Trigonal Pb7S3Se4 from first principles

The starting structure is that of PbSe (Fm-3m), with 3/7 of the Se replaced by S in one ordered arrangement.

We optimised the atoms and lattice with plane-wave PBEsol, keeping the symmetry. For comparison we relaxed it with the hybrid HSE06.

Computing times, on virtual CPUs of a shared AMD EPYC server
Method | k-points | One run
PBEsol | 7×7×7 | 2.6 min on 2 CPUs
r2SCAN | 7×7×7 | 1.8 min on 2 CPUs
PBEsol0 | 4×4×4 | 2.1 min on 6 CPUs
HSE06 | 4×4×4 | 2 min on 6 CPUs
One run is the wall time to compute the 14-atom cell from scratch, at fixed geometry with those k-points, plus any analysis of its bands, orbitals and charges, which differs between methods. Semilocal runs correct the energies, forces and stresses of PBEsol0 and HSE06 for a coarse k-mesh, and a single run's time leaves them out.

Spin-orbit coupling is left out of the properties listed below, though the crystal holds Pb. The formation energy's elemental references include the S8 molecule. For the thermal conductivity, force constants were fitted to randomly displaced supercells, with k-meshes of their own, for the phonons' Boltzmann equation with three-phonon, four-phonon and isotope scattering. The crystal is perfect, ordered and at its 0 K volume, and conduction and scattering by electrons are left out. With PBEsol, half of about 90 measured crystals came within a fifth and nine in ten within a factor of 1.7, not counting the softest and most anharmonic, for which no value is given. Heat that tunnels between modes is added, by Wigner's formula. A random alloy can conduct several times less than an ordered one, and tens of times less if its masses differ widely. The HSE06 k-mesh is coarse, which can put its gap about 0.1 eV off.

Property | Method and value
Band gap (eV) | PBEsol gives 0.17, HSE06 gives 0.78
Formation energy (eV/atom) | PBEsol gives −0.548, HSE06 gives −0.587
Volume per atom (Å³) | PBEsol gives 27.20, HSE06 gives 28.17
Mean lattice thermal conductivity at 300 K (W/(m K)) | PBEsol gives 1.43

The PBEsol gap is so narrow that the bands may be crossed or inverted. The hybrid PBEsol0 in a DFT program disagrees on the band gap, giving 1.09 eV.

The polar vibrations of monochalcogenides of Ge, Sn or Pb are sensitive to the pseudopotential, the basis and, with a narrow gap or none, the k-mesh. Under one functional, two programs can differ on them by tens of cm⁻¹, and even on whether the cell is stable, so a difference between methods needn't come from the functional. At 0 K, PBEsol finds no imaginary vibration at the zone centre.

The crystal is trigonal (R3m). Its primitive cell in POSCAR format:
Pb7S3Se4
1.0
-4.2535 0 0
2.1268 -3.6837 0
2.1268 1.2279 24.3078
S Se Pb
3 4 7
Direct
0.2847 0.6424 0.9271
0.8601 0.93 0.7901
0.1409 0.0705 0.2114
0.432 0.216 0.648
0.0005 0.5002 0.5007
0.5689 0.7845 0.3534
0.7128 0.3564 0.0693
0.9969 0.9984 0.9953
0.5724 0.2862 0.8586
0.148 0.574 0.722
0.7163 0.8581 0.5744
0.2847 0.1423 0.427
0.853 0.4265 0.2795
0.4287 0.7144 0.1431